Relaxed structures: Al7N2As5

In Al7N2As5, one Al atom in 14 (site 4 of 4) was replaced by Si or Cd. All runs used one cell of 28 atoms, in which the atoms and the lattice relaxed.

Al7N2As5 (Cm), relaxed in SCAN+rVV10 (VASP):
{"group": "Cm", "cell": {"a": 6.391, "b": 26.481, "c": 3.728, "beta": 125.69}, "sites": [["Al", "2a", 0.0345, 0, 0.0335], ["Al", "4b", 0.0326, 0.2975, 0.034], ["Al", "4b", 0.038, 0.4158, 0.0365], ["Al", "4b", 0.4259, 0.3538, 0.9269], ["As", "2a", 0.2473, 0.5, 0.2464], ["As", "4b", 0.2427, 0.2144, 0.2442], ["As", "4b", 0.2497, 0.08, 0.2482], ["N", "4b", 0.2453, 0.3562, 0.2452]]}

Si substituting for Al (site 4 of 4) in Al7N2As5 (Cm), 1 in 14, relaxed in r2SCAN (VASP):
28
Lattice="-3.737 0 -5.1782 -3.7368 0 5.1781 -1.8684 13.2505 2.5891" pbc="T T T"
Si -3.736 0 -5.023
As -3.737 2.059 -3.902
Al -5.625 2.258 -2.376
Al -5.607 5.403 -2.414
As -5.628 0 -1.271
As -1.846 0 -1.269
N -5.594 3.831 -1.322
As -5.604 7.631 -1.336
As -5.605 11.192 -1.313
Al -3.736 3.891 -0.413
Al -3.737 0 0.243
Al -7.475 7.848 0.175
Al -3.736 7.869 0.176
Al -7.493 10.992 0.213
Al -3.717 11.002 0.212
As -3.736 2.143 1.289
As -7.472 5.619 1.253
As -3.739 5.667 1.259
N -7.462 9.419 1.267
N -3.749 9.435 1.27
Al -5.604 9.359 2.176
Al -1.869 9.392 2.155
Al -5.585 2.248 2.801
Al -5.604 5.381 2.765
As -5.608 7.583 3.848
N -5.617 3.815 3.859
As -5.605 11.107 3.878
Al -3.738 3.859 4.744

Si substituting for Al (site 4 of 4) in Al7N2As5 (Cm), 1 in 14, relaxed in PBEsol (VASP) (doubtful: it relaxed to a cell whose proportions differ from the given one's by over 8%):
28
Lattice="-3.7389 0 -5.1654 -3.7385 0 5.1652 -1.8693 13.2714 2.5826" pbc="T T T"
Si -3.739 0 -5.006
As -3.738 2.073 -3.898
Al -5.624 2.264 -2.363
Al -5.609 5.407 -2.405
As -5.625 0 -1.272
As -1.855 0 -1.268
N -5.595 3.839 -1.307
As -5.606 7.645 -1.337
As -5.608 11.199 -1.316
Al -3.738 3.906 -0.431
Al -7.479 7.865 0.178
Al -3.737 7.891 0.178
Al -7.493 11.007 0.22
Al -3.722 11.02 0.219
Al -3.741 0 0.267
As -7.475 5.626 1.245
As -3.738 2.166 1.286
As -3.741 5.681 1.252
N -7.465 9.433 1.275
N -3.752 9.452 1.278
Al -1.87 9.404 2.128
Al -5.607 9.365 2.151
Al -5.591 2.252 2.801
Al -5.606 5.38 2.76
As -5.61 7.591 3.834
N -5.621 3.82 3.861
As -5.607 11.105 3.869
Al -3.74 3.867 4.71

Si substituting for Al (site 4 of 4) in Al7N2As5 (Cm), 1 in 14, relaxed in SCAN+rVV10 (VASP):
28
Lattice="-3.7289 0 -5.1587 -3.7288 0 5.1586 -1.8644 13.2248 2.5793" pbc="T T T"
Si -3.737 0 -4.999
As -3.732 2.058 -3.888
Al -5.613 2.253 -2.363
Al -5.59 5.391 -2.401
As -5.623 0 -1.265
As -1.85 0 -1.267
N -5.58 3.822 -1.314
As -5.587 7.618 -1.332
As -5.596 11.167 -1.309
Al -3.729 3.886 -0.419
Al -3.736 0 0.246
Al -7.454 7.834 0.179
Al -3.723 7.856 0.179
Al -7.477 10.972 0.216
Al -3.71 10.982 0.21
As -7.451 5.607 1.248
As -3.728 2.145 1.282
As -3.726 5.657 1.254
N -7.444 9.403 1.265
N -3.741 9.42 1.266
Al -1.867 9.375 2.139
Al -5.593 9.339 2.161
Al -5.574 2.243 2.789
Al -5.588 5.368 2.758
N -5.605 3.805 3.846
As -5.591 7.568 3.833
As -5.592 11.08 3.861
Al -3.731 3.849 4.718

Cd substituting for Al (site 4 of 4) in Al7N2As5 (Cm), 1 in 14, spin-polarized, relaxed in r2SCAN (VASP):
28
Lattice="-3.6716 0 -5.2922 -3.6717 0 5.292 -1.8358 13.3898 2.646" pbc="T T T"
Cd -3.676 0 -4.984
As -3.673 2.305 -3.953
Al -5.503 5.405 -2.464
Al -5.499 2.283 -2.44
As -5.416 0 -1.459
As -1.931 0 -1.467
As -5.509 7.592 -1.373
N -5.522 3.862 -1.34
As -5.509 11.085 -1.307
Al -3.673 3.906 -0.379
Al -3.671 0 0.212
Al -7.339 7.985 0.182
Al -3.674 7.95 0.182
Al -7.334 11.107 0.206
Al -3.681 11.091 0.203
As -3.671 2.136 1.31
As -3.668 5.732 1.267
As -7.345 5.798 1.273
N -7.358 9.528 1.306
N -3.657 9.504 1.301
Al -1.834 9.414 2.272
Al -5.509 9.484 2.267
Al -5.517 2.298 2.849
Al -5.51 5.439 2.828
N -5.492 3.886 3.947
As -5.504 7.658 3.913
As -5.507 11.253 3.956
Al -3.67 3.976 4.918

Cd substituting for Al (site 4 of 4) in Al7N2As5 (Cm), 1 in 14, spin-polarized, relaxed in PBEsol (VASP) (doubtful: it relaxed to a cell whose proportions differ from the given one's by over 8%):
28
Lattice="-3.6555 0 -5.3008 -3.6554 0 5.3005 -1.8277 13.3978 2.6503" pbc="T T T"
Cd -3.66 0 -4.973
As -3.657 2.31 -3.963
Al -5.479 5.388 -2.47
Al -5.474 2.276 -2.429
As -1.91 0 -1.458
As -5.404 0 -1.447
As -5.485 7.588 -1.392
N -5.498 3.858 -1.332
As -5.485 11.088 -1.312
Al -3.657 3.905 -0.401
Al -3.653 0 0.231
Al -7.306 8.009 0.18
Al -3.658 7.97 0.182
Al -7.302 11.121 0.221
Al -3.665 11.103 0.217
As -3.654 2.152 1.311
As -3.652 5.74 1.251
As -7.313 5.809 1.258
N -7.326 9.539 1.318
N -3.641 9.513 1.312
Al -5.484 9.492 2.249
Al -1.827 9.418 2.26
Al -5.486 5.428 2.832
Al -5.492 2.294 2.868
As -5.48 7.658 3.901
N -5.468 3.884 3.962
As -5.482 11.246 3.961
Al -3.654 3.98 4.91

Cd substituting for Al (site 4 of 4) in Al7N2As5 (Cm), 1 in 14, spin-polarized, relaxed in SCAN+rVV10 (VASP):
28
Lattice="-3.6584 0 -5.2777 -3.6592 0 5.2781 -1.8296 13.3562 2.639" pbc="T T T"
Cd -3.657 0 -4.965
As -3.655 2.295 -3.943
Al -5.491 5.387 -2.459
Al -5.474 2.273 -2.43
As -1.915 0 -1.455
As -5.393 0 -1.446
As -5.497 7.573 -1.374
N -5.503 3.85 -1.335
As -5.485 11.061 -1.304
Al -3.663 3.896 -0.385
Al -3.65 0 0.224
Al -3.667 7.936 0.179
Al -7.32 7.969 0.18
Al -7.304 11.083 0.209
Al -3.663 11.067 0.207
As -3.654 2.136 1.308
As -3.662 5.72 1.257
As -7.326 5.783 1.265
N -7.333 9.506 1.304
N -3.645 9.483 1.299
Al -1.83 9.392 2.262
Al -5.492 9.461 2.254
Al -5.493 2.289 2.846
Al -5.497 5.421 2.819
N -5.474 3.874 3.938
As -5.492 7.636 3.896
As -5.483 11.22 3.947
Al -3.66 3.964 4.901
